Computed properties of Ti2Co3Ag (R-3m)

The starting structure is that of TiCo2 (Fd-3m), with 1/4 of the Co replaced by Ag in one ordered arrangement.

We optimised the atoms and lattice with plane-wave PBE in GPAW, keeping the symmetry. We then ran optB88-vdW (VASP) on the result. For comparison we relaxed it with the machine-learned potential MACE-MPA-0.

Computing times, on virtual CPUs of a shared server
Method | k-points | One run
PBE (GPAW) | 9×9×9 | 3.6 min on 8 CPUs
optB88-vdW (VASP) | 9×9×9 | not given
revTPSS (VASP) | 9×9×9 | not given
MACE-MPA-0 | n/a | under 1 s on 1 CPU
One run is the wall time to compute the 6-atom cell from scratch, at fixed geometry with those k-points, plus any analysis of its bands, orbitals and charges, which differs between methods.

A machine-learned potential finds that this structure, once disturbed, distorts and gains at least 37 meV per atom. The density of states is a broadened average over interpolated bands, and can be 20% or more from the value at the Fermi level itself. The spins were started parallel, and another order may lie lower.

data_Ti2Co3Ag
_symmetry_space_group_name_H-M 'R-3m'
_symmetry_Int_Tables_number 166
_cell_length_a 4.782
_cell_length_b 4.782
_cell_length_c 12.688
_cell_angle_alpha 90
_cell_angle_beta 90
_cell_angle_gamma 120
loop_
_atom_site_label
_atom_site_fract_x
_atom_site_fract_y
_atom_site_fract_z
Ti1 0 0 0.3881
Co1 0 0.5 0.5
Ag1 0 0 0

At 0 K, MACE-MPA-0 finds it unstable, with imaginary vibration at the zone centre (down to 53i cm⁻¹).

Property | PBE | MACE-MPA-0 | optB88-vdW
Formation energy (eV/atom) | 0.001 | −0.002 | n/a
Spin moment per atom (μB) | 0.39 | n/a | 0.35
Volume per atom (Å³) | 13.96 | 13.99 | n/a
Bulk modulus (GPa) | n/a | 153 | n/a
Density of states at E_F (states/eV per atom) | 1.48 | n/a | 1.62

It has no band gap in PBE, and the states at the Fermi level are mainly Co d and Ti d.